Ag2CaSiS4 (Pmn21)

Ag2CaSiS4 was built from Ag2CdSiS4 (Pmn21) by replacing Cd by Ca.

Structure relaxed by r2SCAN in the program VASP. Also run on that structure: the hybrid HSE06 (VASP). Relaxed separately: PBEsol (VASP).

Computing times, on virtual CPUs of a shared AMD EPYC server
Method | k-points | One run
r2SCAN (VASP) | 4×4×4 | not given
r2SCAN (GPAW) | 4×4×4 | 34 min on 8 CPUs
PBEsol (VASP) | 4×4×4 | not given
TASK (VASP) | 4×4×4 | not given
LAK (VASP) | 4×4×4 | not given
PBE0 (VASP) | 2×2×2 | not given
HSE06 (VASP) | 2×2×2 | not given
One run is the wall time to compute the 16-atom cell from scratch, at fixed geometry with those k-points, plus any analysis of its bands, orbitals and charges, which differs between methods.

The formation energy's elemental references include the S8 molecule.

data_Ag2CaSiS4
_symmetry_space_group_name_H-M 'Pmn21'
_symmetry_Int_Tables_number 31
_cell_length_a 8.521
_cell_length_b 6.732
_cell_length_c 6.458
_cell_angle_alpha 90
_cell_angle_beta 90
_cell_angle_gamma 90
loop_
_atom_site_label
_atom_site_fract_x
_atom_site_fract_y
_atom_site_fract_z
Si1 0 0.3107 0.0119
S1 0 0.6136 0.1118
S2 0 0.2934 0.6825
S3 0.2054 0.1672 0.1223
Ag1 0.2565 0.1997 0.5067
Ca1 0 0.6767 0.5419

Ca has 4 S at 2.74 to 2.81 Å; Si has 4 S at 2.12 to 2.14 Å; Ag has 4 S at 2.52 to 2.60 Å.

Property | Method and value
Band gap (eV) | r2SCAN gives 2.32, HSE06 gives 3.02, PBEsol gives 1.84
Formation energy (eV/atom) | r2SCAN gives −0.950, PBEsol gives −0.825
Volume per atom (Å³) | r2SCAN gives 23.15, PBEsol gives 22.35
Harmonic-mean electron mass (m_e) | r2SCAN gives 0.274, PBEsol gives 0.249
Harmonic-mean hole mass (m_e) | r2SCAN gives 1.56, PBEsol gives 1.65

In r2SCAN the gap is indirect; the valence edge is mainly S p and Ag d; the conduction edge is mainly S s and Ag s.

At 0 K, the machine-learned potential PET-OMAD-S finds it unstable, with imaginary vibration in a supercell of 64 atoms (down to 40i cm⁻¹).